Relaxed structures: CoAs

Films of CoAs with (010) faces were cut to different thicknesses. Each has the bulk's composition, and bare surfaces. The in-plane lattice was held at the bulk's, and all atoms relaxed.

The (010) surface of CoAs (Pnma), 3.4 Å film, relaxed in PBEsol (VASP):
8
Lattice="5.7285 0 0 0 5.2448 0 0 0 14.7135" pbc="T T F"
As 2.864 1.311 6.124
As 0 3.934 6.124
Co 1.432 0 7.357
Co 4.296 0 7.357
Co 1.432 2.622 7.357
Co 4.296 2.622 7.357
As 0 1.311 8.59
As 2.864 3.934 8.59

The (010) surface of CoAs (Pnma), 5.1 Å film, relaxed in PBEsol (VASP):
12
Lattice="5.7285 0 0 0 5.2448 0 0 0 16.4269" pbc="T T F"
As 2.511 1.024 6.459
As 0.353 3.646 6.459
Co 4.573 0.045 6.841
Co 4.02 2.667 6.841
As 5.407 1.62 8.213
Co 1.736 2.538 8.213
As 3.186 4.242 8.213
Co 1.128 5.161 8.213
Co 4.573 0.045 9.586
Co 4.02 2.667 9.586
As 2.511 1.024 9.968
As 0.353 3.646 9.968

The (010) surface of CoAs (Pnma), 6.9 Å film, relaxed in PBEsol (VASP):
16
Lattice="5.7285 0 0 0 5.2448 0 0 0 18.1404" pbc="T T F"
As 2.506 1.003 6.398
As 0.359 3.626 6.398
Co 4.559 0.041 6.765
Co 4.034 2.663 6.765
Co 1.685 2.582 8.109
Co 1.179 5.204 8.109
As 5.26 1.563 8.275
As 3.333 4.186 8.275
As 2.396 1.059 9.865
As 0.469 3.682 9.865
Co 4.549 0.041 10.032
Co 4.044 2.663 10.032
Co 1.694 2.582 11.375
Co 1.17 5.204 11.375
As 5.37 1.619 11.742
As 3.223 4.241 11.742
